Orthorhombic VRuNiSi3 from first principles

This crystal was built from VRuCoSi3 (Pmm2; itself made from CoSi2 by substitution) by replacing Co by Ni.

The geometry is from r2SCAN (our DFT code, 500 eV cutoff) under symmetry constraints. Single-point runs followed with the hybrid HSE06 (our DFT code). Values from the machine-learned potential MACE-MPA-0 follow a separate relaxation.

Computing times, on virtual CPUs of a shared AMD EPYC server
Method | k-points | One run
r2SCAN (our DFT code) | 10×10×7 | 75 s on 1 CPU
r2SCAN (VASP) | 10×10×7 | not given
OFR2 (VASP) | 10×10×7 | not given
r2SCAN+rVV10 (our DFT code) | 10×10×7 | 42 s on 1 CPU
HSE03 (our DFT code) | 8×8×6 | 61 s on 4 CPUs
HSE06 (our DFT code) | 8×8×6 | 67 s on 4 CPUs
MACE-MPA-0 | n/a | under 1 s on 1 CPU
One run is the wall time to compute the 6-atom cell from scratch, at fixed geometry with those k-points, plus any analysis of its bands, orbitals and charges, which differs between methods.

The properties listed below are for a state with no moment on Ni. HSE06 tends to make a metal's bands too wide and its moments too large, so a GGA is often nearer to measurement. The density of states is a broadened average over interpolated bands, and can be 20% or more from the value at the Fermi level itself.

Property | r2SCAN | HSE06 | MACE-MPA-0
Formation energy (eV/atom) | −0.385 | n/a | −0.326
Volume per atom (Å³) | 14.16 | n/a | 14.66
Bulk modulus (GPa) | n/a | n/a | 149
Density of states at E_F (states/eV per atom) | 0.43 | 0.34 | n/a

It has no band gap in r2SCAN. It has none in HSE03 or HSE06 either.

At 0 K, MACE-MPA-0 finds no imaginary vibration in a supercell of 48 atoms.

The crystal is orthorhombic (Pmm2). Its primitive cell in fractional coordinates:
a, b, c = 3.858, 3.866, 5.696 Å; α, β, γ = 90°, 90°, 90°
Si 0 0.5 0.234
Si 0.5 0 0.2388
Si 0.5 0 0.7696
V 0 0.5 0.7504
Ni 0 0 0.0012
Ru 0.5 0.5 0.5059